Relaxed structures: Ta5W4Cu

Films of Ta5W4Cu were cut with (110) or (101) faces. Each has the bulk's composition, and bare surfaces. Indices refer to the conventional cell of the ordered crystal (P4/mmm). On the cubic axes of the simpler crystal in which Cu and W aren't told apart, (110) is of the type {110} and (101) is of the type {510}. The in-plane lattice was held at the bulk's, and all atoms relaxed.

Ta5W4Cu (P4/mmm), relaxed in PBEsol:
{"group": "P4/mmm", "cell": {"a": 3.217, "c": 15.637}, "sites": [["Cu", "1d", 0.5, 0.5, 0.5], ["Ta", "1a", 0, 0, 0], ["Ta", "2g", 0, 0, 0.2054], ["Ta", "2g", 0, 0, 0.4059], ["W", "2h", 0.5, 0.5, 0.102], ["W", "2h", 0.5, 0.5, 0.3079]]}

Ta5W4Cu (P4/mmm), relaxed in r2SCAN+SOC:
{"group": "P4/mmm", "cell": {"a": 3.234, "c": 15.748}, "sites": [["Cu", "1d", 0.5, 0.5, 0.5], ["Ta", "1a", 0, 0, 0], ["Ta", "2g", 0, 0, 0.2051], ["Ta", "2g", 0, 0, 0.405], ["W", "2h", 0.5, 0.5, 0.1019], ["W", "2h", 0.5, 0.5, 0.3076]]}

The (110) surface of Ta5W4Cu (P4/mmm), 9.1 Å film, relaxed in r2SCAN:
40
Lattice="15.7386 0 0 0 4.5743 0 0 0 19.8243" pbc="T T F"
W 1.566 0 6.536
W 4.745 0 6.535
Cu 7.869 0 6.541
W 10.994 0 6.535
W 14.172 0 6.536
Ta 0 2.287 6.528
Ta 3.197 2.287 6.542
Ta 12.541 2.287 6.542
Ta 6.26 2.287 6.564
Ta 9.478 2.287 6.564
Ta 6.354 0 8.709
Ta 9.385 0 8.709
Ta 0 0 8.772
Ta 3.201 0 8.761
Ta 12.537 0 8.761
W 1.595 2.287 8.758
W 4.829 2.287 8.776
W 10.91 2.287 8.776
W 14.144 2.287 8.758
Cu 7.869 2.287 8.875
Cu 7.869 0 10.949
W 4.829 0 11.049
W 10.91 0 11.049
W 1.595 0 11.066
W 14.144 0 11.066
Ta 0 2.287 11.052
Ta 3.201 2.287 11.063
Ta 6.354 2.287 11.116
Ta 9.385 2.287 11.116
Ta 12.537 2.287 11.063
Ta 0 0 13.296
Ta 3.197 0 13.283
Ta 6.26 0 13.261
Ta 9.478 0 13.261
Ta 12.541 0 13.283
W 1.566 2.287 13.288
W 4.745 2.287 13.29
Cu 7.869 2.287 13.283
W 10.994 2.287 13.29
W 14.172 2.287 13.288

The (110) surface of Ta5W4Cu (P4/mmm), 9.1 Å film, relaxed in PBEsol:
40
Lattice="15.6375 0 0 0 4.5491 0 0 0 19.8243" pbc="T T F"
Cu 7.819 0 6.532
Ta 0 2.275 6.545
W 1.56 0 6.557
W 4.725 0 6.553
W 10.913 0 6.553
W 14.077 0 6.557
Ta 3.181 2.275 6.56
Ta 6.237 2.275 6.574
Ta 9.4 2.275 6.574
Ta 12.457 2.275 6.56
Ta 6.323 0 8.716
Ta 9.314 0 8.716
Ta 0 0 8.777
Ta 3.188 0 8.768
Ta 12.45 0 8.768
W 1.587 2.275 8.767
W 4.806 2.275 8.782
W 10.832 2.275 8.782
W 14.05 2.275 8.767
Cu 7.819 2.275 8.866
W 4.806 0 11.042
Cu 7.819 0 10.958
W 10.832 0 11.042
Ta 0 2.275 11.047
W 1.587 0 11.057
W 14.05 0 11.057
Ta 3.188 2.275 11.056
Ta 6.323 2.275 11.108
Ta 9.314 2.275 11.108
Ta 12.45 2.275 11.056
Ta 0 0 13.279
Ta 3.181 0 13.265
Ta 6.237 0 13.25
Ta 9.4 0 13.25
Ta 12.457 0 13.265
W 1.56 2.275 13.267
W 4.725 2.275 13.271
Cu 7.819 2.275 13.292
W 10.913 2.275 13.271
W 14.077 2.275 13.267

The (110) surface of Ta5W4Cu (P4/mmm), 9.1 Å film, relaxed in r2SCAN+SOC:
40
Lattice="15.748 0 0 0 4.573 0 0 0 19.8243" pbc="T T F"
W 1.569 0 6.538
W 4.748 0 6.538
Cu 7.874 0 6.542
W 11 0 6.538
W 14.179 0 6.538
Ta 0 2.286 6.532
Ta 3.202 2.286 6.543
Ta 12.546 2.286 6.543
Ta 6.27 2.286 6.566
Ta 9.478 2.286 6.566
Ta 6.359 0 8.71
Ta 9.389 0 8.71
Ta 0 0 8.772
Ta 3.203 0 8.761
Ta 12.545 0 8.761
W 1.596 2.286 8.762
W 4.829 2.286 8.778
W 10.919 2.286 8.778
W 14.152 2.286 8.762
Cu 7.874 2.286 8.878
Cu 7.874 0 10.946
W 4.829 0 11.047
W 10.919 0 11.047
W 1.596 0 11.062
W 14.152 0 11.062
Ta 0 2.286 11.052
Ta 3.203 2.286 11.063
Ta 6.359 2.286 11.115
Ta 9.389 2.286 11.115
Ta 12.545 2.286 11.063
Ta 0 0 13.292
Ta 3.202 0 13.282
Ta 6.27 0 13.259
Ta 9.478 0 13.259
Ta 12.546 0 13.282
W 1.569 2.286 13.286
W 4.748 2.286 13.286
Cu 7.874 2.286 13.282
W 11 2.286 13.286
W 14.179 2.286 13.286

The (101) surface of Ta5W4Cu (P4/mmm), 12.6 Å film, relaxed in r2SCAN:
40
Lattice="16.0675 0 0 0 3.2345 0 0 0 25.0106" pbc="T T F"
Ta 9.256 0 6.71
W 1.531 1.617 6.706
Ta 12.369 0 7.218
W 4.067 1.617 7.188
Ta 15.567 0 7.699
Cu 7.344 1.617 7.737
W 10.455 1.617 8.316
Ta 2.459 0 8.629
Ta 5.516 0 8.858
W 13.595 1.617 8.918
Ta 8.515 0 9.545
W 0.57 1.617 9.708
Ta 11.647 0 10.257
W 3.815 1.617 10.384
Cu 6.68 1.617 10.769
Ta 14.768 0 10.925
W 9.671 1.617 11.472
Ta 1.864 0 11.674
W 12.871 1.617 12.145
Ta 4.975 0 12.27
Ta 7.83 0 12.741
W 16.001 1.617 12.866
Ta 10.941 0 13.336
W 3.134 1.617 13.539
Ta 14.104 0 14.086
Cu 6.125 1.617 14.242
W 8.99 1.617 14.627
Ta 1.158 0 14.754
W 12.235 1.617 15.302
Ta 4.29 0 15.466
W 15.278 1.617 16.092
Ta 7.289 0 16.152
Ta 10.346 0 16.382
W 2.35 1.617 16.695
Ta 13.306 0 17.312
Cu 5.46 1.617 17.273
Ta 0.436 0 17.793
W 8.738 1.617 17.822
Ta 3.549 0 18.3
W 11.274 1.617 18.304

The (101) surface of Ta5W4Cu (P4/mmm), 12.6 Å film, relaxed in PBEsol:
40
Lattice="15.9649 0 0 0 3.2167 0 0 0 25.0106" pbc="T T F"
Ta 9.158 0 6.736
W 1.513 1.608 6.759
Ta 12.287 0 7.238
W 4.082 1.608 7.241
Cu 7.191 1.608 7.616
Ta 15.467 0 7.73
W 10.391 1.608 8.326
Ta 2.457 0 8.66
Ta 5.505 0 8.899
W 13.512 1.608 8.945
Ta 8.441 0 9.502
W 0.575 1.608 9.736
Ta 11.558 0 10.257
W 3.797 1.608 10.413
Cu 6.638 1.608 10.793
Ta 14.672 0 10.936
W 9.596 1.608 11.459
Ta 1.859 0 11.693
W 12.785 1.608 12.143
Ta 4.946 0 12.293
Ta 7.777 0 12.717
W 15.903 1.608 12.867
Ta 10.864 0 13.317
W 3.127 1.608 13.552
Ta 14.016 0 14.074
Cu 6.086 1.608 14.218
W 8.926 1.608 14.597
Ta 1.165 0 14.754
W 12.148 1.608 15.274
Ta 4.283 0 15.509
Ta 7.218 0 16.112
W 15.176 1.608 16.065
Ta 10.266 0 16.35
W 2.332 1.608 16.685
Ta 13.222 0 17.281
Cu 5.533 1.608 17.395
Ta 0.436 0 17.773
W 8.641 1.608 17.769
Ta 3.565 0 18.275
W 11.21 1.608 18.252

The (101) surface of Ta5W4Cu (P4/mmm), 12.6 Å film, relaxed in r2SCAN+SOC:
40
Lattice="16.0766 0 0 0 3.2336 0 0 0 25.0106" pbc="T T F"
Ta 9.261 0 6.713
W 1.525 1.617 6.7
Ta 12.362 0 7.221
W 4.082 1.617 7.186
Ta 15.569 0 7.707
Cu 7.347 1.617 7.745
W 10.457 1.617 8.329
Ta 2.463 0 8.616
Ta 5.514 0 8.865
W 13.597 1.617 8.927
Ta 8.517 0 9.553
W 0.57 1.617 9.703
Ta 11.652 0 10.265
W 3.811 1.617 10.38
Cu 6.682 1.617 10.773
Ta 14.774 0 10.925
W 9.679 1.617 11.478
Ta 1.864 0 11.664
W 12.877 1.617 12.152
Ta 4.974 0 12.269
Ta 7.839 0 12.741
W 16.011 1.617 12.859
Ta 10.948 0 13.346
W 3.133 1.617 13.532
Ta 14.114 0 14.086
Cu 6.13 1.617 14.238
W 9.001 1.617 14.631
Ta 1.16 0 14.746
W 12.242 1.617 15.308
Ta 4.295 0 15.457
Ta 7.298 0 16.146
W 15.291 1.617 16.083
Ta 10.349 0 16.395
W 2.355 1.617 16.681
Ta 13.32 0 17.303
Cu 5.466 1.617 17.265
Ta 0.45 0 17.789
W 8.73 1.617 17.825
Ta 3.552 0 18.297
W 11.287 1.617 18.311
